Monoclinic Cs2BaZn2Se4 from first principles

The starting structure is a calculated one from the Alexandria database (agm004563465).

How was it computed?
Our DFT code relaxed the cell in r2SCAN, with our DFT code's soft PAW datasets, plane waves to 500 eV, Gaussian smearing of 0.02 eV. That geometry also served for the hybrid HSE06 (our DFT code). A copy was also relaxed with PBEsol (our DFT code).

Computing times, on virtual CPUs of a shared AMD EPYC server
Method | k-points | One run
r2SCAN (our DFT code) | 6×3×6 | 1.8 min on 1 CPU
PBEsol (our DFT code) | 6×3×6 | 64 s on 1 CPU
mBEEF (VASP) | 6×3×6 | not given
r2SCAN+D3(BJ) (our DFT code) | 6×3×6 | 56 s on 1 CPU
DD-r2SCANH (VASP) | 3×2×3 | not given
HSE06 (our DFT code) | 3×2×3 | 77 s on 1 CPU
One run is the wall time to compute the 9-atom cell from scratch, at fixed geometry with those k-points, plus any analysis of its bands, orbitals and charges, which differs between methods. One run of DD-r2SCANH (VASP) leaves out the run for its permittivity.

Where are the atoms?
The crystal is monoclinic (C2/m). Its primitive cell in JSON:
{"lattice_angstrom": [[0.0, 4.3553, 0.0], [-3.3013, 0.0, 8.0967], [8.5354, -2.1777, 0.016]], "species": ["Zn", "Zn", "Se", "Se", "Se", "Se", "Cs", "Cs", "Ba"], "fractional": [[0.3274, 0.0362, 0.6547], [0.6726, 0.9638, 0.3453], [0.2092, 0.1425, 0.4184], [0.7908, 0.8575, 0.5816], [0.4682, 0.241, 0.9364], [0.5318, 0.759, 0.0636], [0.1287, 0.5506, 0.2574], [0.8713, 0.4494, 0.7426], [0.0, 0.0, 0.0]]}

What does the calculation predict?
Band gap (eV): r2SCAN gives 2.15, HSE06 gives 2.64, PBEsol gives 1.67
Formation energy (eV/atom): r2SCAN gives −1.403, PBEsol gives −1.190
Volume per atom (Å³): r2SCAN gives 33.47, PBEsol gives 32.00
Mean static permittivity: r2SCAN gives 10.4, PBEsol gives 10.8

In r2SCAN the valence edge is mainly Se p. The hybrid DD-r2SCANH in the program VASP disagrees on the band gap, giving 3.40 eV.

What is known of its stability?
At 0 K, r2SCAN finds no imaginary vibration at the zone centre.